Relaxed structures: YTiGe

One point defect at a time was put into YTiGe: Y-on-Ti antisite; Y vacancy; H interstitial. The perfect cell has 24 atoms. Its lattice was held, and the atoms relaxed.

A neutral Y-on-Ti antisite in YTiGe (P4/nmm), 24-atom cell, relaxed in PBEsol (GPAW):
{"group": "I-4m2", "cell": {"a": 8.023, "c": 15.167}, "sites": [["Ge", "8i", 0, 0.2526, 0.6239], ["Ge", "8i", 0, 0.2609, 0.1263], ["Ti", "2b", 0, 0, 0.5], ["Ti", "4f", 0, 0.5, 0.5002], ["Ti", "8g", 0.2408, 0.2408, 0.5], ["Y", "2a", 0, 0, 0], ["Y", "8i", 0, 0.2469, 0.3268], ["Y", "8i", 0, 0.2506, 0.8264]]}

A neutral Y vacancy in YTiGe (P4/nmm), 24-atom cell, relaxed in PBEsol (GPAW):
{"group": "I4mm", "cell": {"a": 8.023, "c": 15.167}, "sites": [["Ge", "2a", 0, 0, 0.1276], ["Ge", "2a", 0, 0, 0.6415], ["Ge", "4b", 0, 0.5, 0.1262], ["Ge", "8c", 0.2481, 0.2481, 0.8703], ["Ti", "8d", 0, 0.2454, 0.2524], ["Ti", "8d", 0, 0.2593, 0.7497], ["Y", "2a", 0, 0, 0.924], ["Y", "4b", 0, 0.5, 0.4206], ["Y", "8c", 0.2472, 0.2472, 0.5755]]}

A neutral H interstitial in YTiGe (P4/nmm), 24-atom cell, relaxed in PBEsol (GPAW):
{"group": "I-4m2", "cell": {"a": 8.023, "c": 15.167}, "sites": [["Ge", "8i", 0, 0.2458, 0.1172], ["Ge", "8i", 0, 0.2477, 0.6232], ["H", "2c", 0, 0.5, 0.25], ["Ti", "2a", 0, 0, 0], ["Ti", "2b", 0, 0, 0.5], ["Ti", "4f", 0, 0.5, 0.5019], ["Ti", "8g", 0.2468, 0.2468, 0.5], ["Y", "8i", 0, 0.2498, 0.8277], ["Y", "8i", 0, 0.2587, 0.3262]]}
